Relaxed structures: Ba2NdCu2NbO8

In Ba2NdCu2NbO8, one Ba atom in 4 was replaced by K, Sc or Sr. All runs used one cell of 28 atoms, in which the atoms and the lattice relaxed.

Ba2NdCu2NbO8 (P4/mmm), spin-polarized, relaxed in PBEsol:
{"group": "P4/mmm", "cell": {"a": 3.934, "c": 11.784}, "sites": [["Ba", "2g", 0, 0, 0.3033], ["Cu", "2h", 0.5, 0.5, 0.1343], ["Nb", "1d", 0.5, 0.5, 0.5], ["Nd", "1a", 0, 0, 0], ["O", "2e", 0, 0.5, 0.5], ["O", "2h", 0.5, 0.5, 0.3336], ["O", "4i", 0, 0.5, 0.1226]]}

K substituting for Ba in Ba2NdCu2NbO8 (P4/mmm), 1 in 4, spin-polarized, relaxed in PBEsol:
{"group": "I4mm", "cell": {"a": 5.545, "c": 23.327}, "sites": [["Ba", "2a", 0, 0, 0.3445], ["Ba", "2a", 0, 0, 0.6532], ["Ba", "2a", 0, 0, 0.8452], ["Cu", "4b", 0, 0.5, 0.0715], ["Cu", "4b", 0, 0.5, 0.429], ["K", "2a", 0, 0, 0.1541], ["Nb", "4b", 0, 0.5, 0.2482], ["Nd", "2a", 0, 0, 0.0019], ["Nd", "2a", 0, 0, 0.4993], ["O", "4b", 0, 0.5, 0.1661], ["O", "4b", 0, 0.5, 0.3348], ["O", "8c", 0.2469, 0.2469, 0.5598], ["O", "8c", 0.2475, 0.2475, 0.7516], ["O", "8c", 0.2495, 0.2495, 0.9392]]}

Sr substituting for Ba in Ba2NdCu2NbO8 (P4/mmm), 1 in 4, spin-polarized, relaxed in PBEsol:
{"group": "I4mm", "cell": {"a": 5.552, "c": 23.396}, "sites": [["Ba", "2a", 0, 0, 0.3481], ["Ba", "2a", 0, 0, 0.6522], ["Ba", "2a", 0, 0, 0.848], ["Cu", "4b", 0, 0.5, 0.069], ["Cu", "4b", 0, 0.5, 0.4336], ["Nb", "4b", 0, 0.5, 0.2486], ["Nd", "2a", 0, 0, 0.0008], ["Nd", "2a", 0, 0, 0.501], ["O", "4b", 0, 0.5, 0.1649], ["O", "4b", 0, 0.5, 0.3325], ["O", "8c", 0.2471, 0.2471, 0.0632], ["O", "8c", 0.2495, 0.2495, 0.4392], ["O", "8c", 0.2497, 0.2497, 0.2485], ["Sr", "2a", 0, 0, 0.1488]]}
